Rb2Ge2Cl3I3 (Pmmm)

This crystal was derived from Cs2Pb2Cl3I3 (Pmmm; itself made from CsPbI3 by substitution) by replacing Pb by Sn, then replacing Cs by Rb, then replacing Sn by Ge.

Method
GPAW relaxed the cell in PBE, with GPAW's PBE PAW data sets, plane waves to 550 eV, Gaussian smearing of 0.02 eV. That geometry also served for the hybrid HSE06@PBE (GPAW). A copy was also relaxed with the machine-learned potential PET-OMat-S.

Computing times, on virtual CPUs of a shared server
Method | k-points | One run
PBE (GPAW) | 5×4×2 | 5.2 min on 2 CPUs
LAK (VASP) | 5×4×2 | not given
HSE06@PBE (GPAW) | 3×2×1 | 80 s on 2 CPUs
PET-OMat-S | n/a | under 1 s on 1 CPU
One run is the wall time to compute the 10-atom cell from scratch, at fixed geometry with those k-points, plus any analysis of its bands, orbitals and charges, which differs between methods.

A machine-learned potential finds that this structure, once disturbed, distorts and gains at least 55 meV per atom. Spin-orbit coupling is left out of the properties listed below, though the crystal holds I. The formation energy's elemental references include the I2 molecule.

Structure
The crystal is orthorhombic (Pmmm). Its primitive cell in extended XYZ format, in Å:
10
Lattice="5.2246 0 0 0 5.7731 0 0 0 12.0126" pbc="T T T"
Cl 2.612 0 0
Cl 0 2.887 6.006
Cl 2.612 0 6.006
I 0 0 3.042
I 0 2.887 0
I 0 0 8.97
Rb 2.612 2.887 3.328
Rb 2.612 2.887 8.685
Ge 0 0 0
Ge 0 0 6.006

Stability
At 0 K, local-orbital rev-vdW-DF2 in the program CP2K finds it unstable, with imaginary vibration at the zone centre (down to 148i cm⁻¹).

Properties
Property | Method and value
Band gap (eV) | PBE gives 0.24, HSE06@PBE gives 0.82
Formation energy (eV/atom) | PBE gives −1.096, PET-OMat-S gives −1.148
Volume per atom (Å³) | PBE gives 36.23, PET-OMat-S gives 36.32
Bulk modulus (GPa) | PET-OMat-S gives 21
Shear modulus (GPa) | PET-OMat-S gives 11

The PBE gap is so narrow that the bands may be crossed or inverted.